Relaxed structures: MgPb2TeO6

In MgPb2TeO6, every Pb atom was replaced by Ca, Ge, Cd or Ba. Each began in the structure of MgPb2TeO6, and the atoms and the lattice relaxed within its symmetry.

MgCa2TeO6 (Fm-3m), unstable to distortion according to a learned potential, relaxed in PBEsol:
{"group": "Fm-3m", "cell": {"a": 7.789}, "sites": [["Ca", "8c", 0.25, 0.25, 0.25], ["Mg", "4a", 0, 0, 0], ["O", "24e", 0, 0, 0.2559], ["Te", "4b", 0, 0, 0.5]]}

MgCa2TeO6 (Fm-3m), unstable to distortion according to a learned potential, relaxed in r2SCAN:
{"group": "Fm-3m", "cell": {"a": 7.785}, "sites": [["Ca", "8c", 0.25, 0.25, 0.25], ["Mg", "4a", 0, 0, 0], ["O", "24e", 0, 0, 0.2567], ["Te", "4b", 0, 0, 0.5]]}

MgGe2TeO6 (Fm-3m), unstable to distortion according to a learned potential, relaxed in PBEsol:
{"group": "Fm-3m", "cell": {"a": 7.77}, "sites": [["Ge", "8c", 0.25, 0.25, 0.25], ["Mg", "4a", 0, 0, 0], ["O", "24e", 0, 0, 0.2555], ["Te", "4b", 0, 0, 0.5]]}

MgCd2TeO6 (Fm-3m), unstable to distortion according to a learned potential, relaxed in PBEsol:
{"group": "Fm-3m", "cell": {"a": 7.768}, "sites": [["Cd", "8c", 0.25, 0.25, 0.25], ["Mg", "4a", 0, 0, 0], ["O", "24e", 0, 0, 0.2556], ["Te", "4b", 0, 0, 0.5]]}

MgBa2TeO6 (Fm-3m), held on the lattice of MgPb2TeO6, relaxed in PBEsol:
{"group": "Fm-3m", "cell": {"a": 7.973}, "sites": [["Ba", "8c", 0.25, 0.25, 0.25], ["Mg", "4a", 0, 0, 0], ["O", "24e", 0, 0, 0.2585], ["Te", "4b", 0, 0, 0.5]]}

MgBa2TeO6 (Fm-3m), held on the lattice of MgPb2TeO6, relaxed in r2SCAN:
{"group": "Fm-3m", "cell": {"a": 7.986}, "sites": [["Ba", "8c", 0.25, 0.25, 0.25], ["Mg", "4a", 0, 0, 0], ["O", "24e", 0, 0, 0.2596], ["Te", "4b", 0, 0, 0.5]]}
